Ba4PbHf5O15 (P4/mmm)

This crystal was derived from Ba4PbTi5O15 (P4/mmm) by replacing Ti by Hf.

How was it computed?
PBE: plane-wave DFT (Quantum ESPRESSO), gave the structure
MACE-MPA-0: machine-learned potential, relaxed for itself
rSCAN: meta-GGA DFT (VASP), at the PBE geometry

Computing times, on virtual CPUs of a shared server
Method | k-points | One run
PBE (Quantum ESPRESSO) | 6×6×1 | 9 min on 8 CPUs
rSCAN (VASP) | 6×6×1 | not given
MACE-MPA-0 | n/a | 1.2 s on 1 CPU
One run is the wall time to compute the 25-atom cell from scratch, at fixed geometry with those k-points, plus any analysis of its bands, orbitals and charges, which differs between methods.

Spin-orbit coupling is left out of the properties listed below, though the crystal holds Pb.

Where are the atoms?
Tetragonal, P4/mmm (No. 123), with a = 4.188 Å, c = 20.932 Å
O 4i (0, 1/2, 0.0991), 4i (0, 1/2, 0.2993), 2e (0, 1/2, 1/2), 1c (1/2, 1/2, 0), 2h (1/2, 1/2, 0.1991), 2h (1/2, 1/2, 0.3997)
Hf 2h (1/2, 1/2, 0.0986), 2h (1/2, 1/2, 0.2994), 1d (1/2, 1/2, 1/2)
Ba 2g (0, 0, 0.1990), 2g (0, 0, 0.3997)
Pb 1a (0, 0, 0)

Hf has 6 O at 2.06 to 2.10 Å.

What does the calculation predict?
Property | PBE | MACE-MPA-0 | rSCAN
Band gap (eV) | 3.36 | n/a | 3.75
Formation energy (eV/atom) | −3.165 | −3.362 | n/a
Volume per atom (Å³) | 14.68 | 14.77 | n/a
Bulk modulus (GPa) | n/a | 163 | n/a

In PBE the valence edge is mainly O p; the conduction edge is mainly Pb p and O p.

What is known of its stability?
At 0 K, MACE-MPA-0 finds it unstable, with imaginary vibration at the zone centre (down to 73i cm⁻¹).